Relaxed structures: AgCdInSb2

Biaxial strain was applied to AgCdInSb2 in the (001) plane. Positive strain is tensile. Indices refer to the conventional cell of the ordered crystal (Cmc21). The atoms and the rest of the lattice relaxed, so that the only stress is the imposed one.

AgCdInSb2 (Cmc21), -1% biaxial strain in the (001) plane, relaxed in PBE (VASP):
{"group": "Cmc2_1", "cell": {"a": 4.261, "b": 17.081, "c": 7.167}, "sites": [["Ag", "4a", 0, 0.4982, 0.8877], ["Cd", "4a", 0, 0.0711, 0.623], ["In", "4a", 0, 0.2931, 0.33], ["Sb", "4a", 0, 0.1016, 0.0304], ["Sb", "4a", 0, 0.3312, 0.9244]]}

AgCdInSb2 (Cmc21), +1% biaxial strain in the (001) plane, relaxed in PBE (VASP):
{"group": "Cmc2_1", "cell": {"a": 4.347, "b": 17.426, "c": 7.019}, "sites": [["Ag", "4a", 0, 0.498, 0.6108], ["Cd", "4a", 0, 0.0729, 0.8843], ["In", "4a", 0, 0.2936, 0.1622], ["Sb", "4a", 0, 0.099, 0.469], ["Sb", "4a", 0, 0.3313, 0.5782]]}

AgCdInSb2 (Cmc21), +2% biaxial strain in the (001) plane, relaxed in PBE (VASP):
{"group": "Cmc2_1", "cell": {"a": 4.39, "b": 17.598, "c": 6.931}, "sites": [["Ag", "4a", 0, 0.498, 0.8903], ["Cd", "4a", 0, 0.0741, 0.6114], ["In", "4a", 0, 0.2938, 0.3421], ["Sb", "4a", 0, 0.0975, 0.0321], ["Sb", "4a", 0, 0.3311, 0.9197]]}

AgCdInSb2 (Cmc21), +2% biaxial strain in the (001) plane, other dimensions held, relaxed in PBE (VASP):
{"group": "Cmc2_1", "cell": {"a": 4.39, "b": 17.598, "c": 7.093}, "sites": [["Ag", "4a", 0, 0.4975, 0.8951], ["Cd", "4a", 0, 0.0723, 0.6139], ["In", "4a", 0, 0.2919, 0.3376], ["Sb", "4a", 0, 0.0981, 0.0227], ["Sb", "4a", 0, 0.3313, 0.9262]]}
